Cd2MgZnAs2I2 (Pm)

This crystal was derived from CdZnAsI (R3m; itself made from ZnSe by substitution) by making a 1 + 1 superlattice of Zn and Mg (10-10) planes (on the ordered crystal's own axes).

Method
We optimised the atoms and lattice with plane-wave PBEsol in VASP, keeping the symmetry.

Computing times, on virtual CPUs of a shared server
Method | k-points | One run
PBEsol (VASP) | 6×4×3 | 4 min on 1 CPU
MS2 (VASP) | 6×4×3 | 5.8 min on 8 CPUs
One run is the wall time to compute the 8-atom cell from scratch, at fixed geometry with those k-points, plus any analysis of its bands, orbitals and charges, which differs between methods.

The formation energy's elemental references include the I2 molecule.

Structure
The crystal is monoclinic (Pm). Its primitive cell in POSCAR format:
Cd2MgZnAs2I2
1.0
4.4403 0 0
0 7.3047 2.5589
0 -0.0144 7.7188
Mg Zn As Cd I
1 1 2 2 2
Direct
0 0.4422 0.5188
0.5 0.4279 0.0273
0 0.0989 0.6319
0.5 0.1083 0.1303
0 0.0922 0.9647
0.5 0.0938 0.4692
0 0.6162 0.1194
0.5 0.6206 0.6384

Mg has 1 As at 2.51 and 3 I at 2.92 to 2.93 Å; Zn has 1 As at 2.34 and 3 I at 2.87 to 2.88 Å; Cd has 3 As at 2.55 to 2.59 and 1 I at 3.46 to 3.48 Å.

Properties
Method | Formation energy (eV/atom) | Volume per atom (Å³)
PBEsol | −0.350 | 31.32

It has no band gap in PBEsol. The machine-learned potential SevenNet-0 has no result, as it relaxes the crystal to another structure.